Relaxed structures: SnZnO2

Films of SnZnO2 with (001) faces were cut to different thicknesses. Each has the bulk's composition, and bare surfaces. Indices refer to the conventional cell of the ordered crystal (P-1). The in-plane lattice was held at the bulk's, and all atoms relaxed.

SnZnO2 (P-1), relaxed in PBEsol:
{"group": "P-1", "cell": {"a": 3.411, "b": 8.048, "c": 9.042, "alpha": 89.83, "beta": 79.14, "gamma": 77.83}, "sites": [["O", "2i", 0.0421, 0.3522, 0.0667], ["O", "2i", 0.0975, 0.8237, 0.481], ["O", "2i", 0.2789, 0.8026, 0.1377], ["O", "2i", 0.4373, 0.8964, 0.7286], ["Sn", "2i", 0.1514, 0.3728, 0.826], ["Sn", "2i", 0.3727, 0.311, 0.4444], ["Zn", "2i", 0.1055, 0.9785, 0.3102], ["Zn", "2i", 0.4018, 0.7798, 0.9144]]}

The (001) surface of SnZnO2 (P-1), 4.4 Å film, relaxed in PBEsol:
8
Lattice="8.0478 -0.0007 0 -0.7123 3.336 0 0 0 17.0559" pbc="T T F"
O 0.284 0.935 6.683
Zn 7.263 2.45 7.091
Sn 2.031 1.309 7.781
O 5.763 2.128 8.264
O 0.869 2.805 8.792
Sn 5.314 0.288 9.275
Zn 7.418 2.482 9.965
O 7.061 0.662 10.373

The (001) surface of SnZnO2 (P-1), 13.3 Å film, relaxed in PBEsol:
24
Lattice="8.0478 -0.0007 0 -0.7123 3.336 0 0 0 25.9271" pbc="T T F"
O 0.153 0.905 6.618
Zn 7.123 2.418 7.059
Sn 1.796 1.257 7.85
O 5.55 2.078 8.11
O 0.503 2.725 8.745
Sn 5.08 0.234 9.028
Zn 7.401 2.479 10.305
O 6.742 0.594 10.452
Sn 2.356 1.38 11.426
O 0.623 2.748 11.805
Zn 5.818 0.403 12.145
O 4.47 1.86 12.354
O 2.172 1.335 13.573
Zn 0.824 2.792 13.782
O 6.019 0.446 14.122
Sn 4.286 1.815 14.501
O -0.1 2.601 15.476
Zn 7.289 0.716 15.623
Sn 1.562 2.961 16.899
O 6.139 0.47 17.182
O 1.092 1.116 17.817
Sn 4.846 1.938 18.077
Zn 7.567 0.776 18.868
O 6.489 2.29 19.309

The (001) surface of SnZnO2 (P-1), 22.2 Å film, relaxed in PBEsol:
40
Lattice="8.0478 -0.0007 0 -0.7123 3.336 0 0 0 34.7982" pbc="T T F"
O 0.14 0.902 6.609
Zn 7.113 2.416 7.052
Sn 1.786 1.255 7.838
O 5.553 2.079 8.126
O 0.494 2.723 8.733
Sn 5.072 0.232 9.034
Zn 7.383 2.474 10.288
O 6.728 0.59 10.462
Sn 2.354 1.38 11.403
O 0.621 2.748 11.772
Zn 5.816 0.4 12.164
O 4.464 1.857 12.348
O 2.16 1.332 13.551
Zn 0.787 2.784 13.745
O 5.957 0.431 14.151
Sn 4.241 1.803 14.484
O -0.186 2.582 15.385
Zn 7.238 0.704 15.699
Sn 1.352 2.916 16.921
O 5.997 0.434 17.21
O 0.655 1.022 17.588
Sn 4.587 1.877 17.877
Zn 7.461 0.752 19.099
O 6.125 2.21 19.413
Sn 1.698 2.989 20.314
O 0.695 1.026 20.647
Zn 5.152 2.008 21.053
O 4.492 0.124 21.247
O 1.475 2.935 22.45
Zn 0.836 1.056 22.634
O 5.318 2.044 23.026
Sn 4.298 0.077 23.395
O -0.077 0.866 24.336
Zn 6.604 2.317 24.511
Sn 1.579 1.224 25.764
O 5.445 2.07 26.065
O 0.387 2.713 26.672
Sn 4.865 0.202 26.96
Zn 6.874 2.376 27.746
O 6.511 0.555 28.19
